Na2Ag2SeTe (P-6m2)

This crystal was derived from K2Ag2SeTe (P-6m2) by replacing K by Na.

The geometry is from r2SCAN (VASP, 520 eV cutoff) under symmetry constraints. Single-point runs followed with the hybrid HSE06 (VASP). Values from PBEsol (VASP) and the machine-learned potential PET-OMAD-S follow a separate relaxation.

Computing times, on virtual CPUs of a shared Intel Xeon server
Method | k-points | One run
r2SCAN (VASP) | 6×6×3 | not given
r2SCAN (GPAW) | 6×6×3 | 69 s on 2 CPUs
PBEsol (VASP) | 6×6×3 | not given
r2SCAN+D3(BJ) (GPAW) | 6×6×3 | 1.7 min on 2 CPUs
r2SCAN0 (VASP) | 4×4×2 | not given
HSE06 (VASP) | 4×4×2 | not given
PET-OMAD-S | n/a | under 1 s on 1 CPU
One run is the wall time to compute the 6-atom cell from scratch, at fixed geometry with those k-points, plus any analysis of its bands, orbitals and charges, which differs between methods. Semilocal runs correct the energies, forces and stresses of HSE06 (VASP) for a coarse k-mesh, and a single run's time leaves them out.

A machine-learned potential finds that this structure, once disturbed, distorts and gains at least 37 meV per atom. Spin-orbit coupling is left out of the properties listed below, though the crystal holds Te. The HSE06 k-mesh is coarse, which can put its gap about 0.1 eV off.

The crystal is hexagonal (P-6m2). Its primitive cell in fractional coordinates:
a, b, c = 4.643, 4.643, 7.775 Å; α, β, γ = 90°, 90°, 120°
Na 0 0 0.2379
Na 0 0 0.7621
Se 0.6667 0.3333 0
Ag 0.3333 0.6667 0
Ag 0.6667 0.3333 0.5
Te 0.3333 0.6667 0.5

At 0 K, PBEsol finds it unstable, with imaginary vibration at the zone centre (down to 41i cm⁻¹).

Property | Method and value
Band gap (eV) | r2SCAN gives 0.09, HSE06 gives 0.51, PBEsol gives 0.00
Formation energy (eV/atom) | r2SCAN gives −0.654, PBEsol gives −0.511, PET-OMAD-S gives −0.497
Volume per atom (Å³) | r2SCAN gives 24.19, PBEsol gives 23.69, PET-OMAD-S gives 23.48
Bulk modulus (GPa) | PBEsol gives 33, PET-OMAD-S gives 34
Harmonic-mean electron mass (m_e) | HSE06 gives 0.095
Harmonic-mean hole mass (m_e) | HSE06 gives 0.17

The r2SCAN gap is so narrow that the bands may be crossed or inverted. r2SCAN0 typically makes a semiconductor's gap 0.7 eV too wide. The hybrid r2SCAN0 in the program VASP disagrees on the band gap, giving 1.44 eV.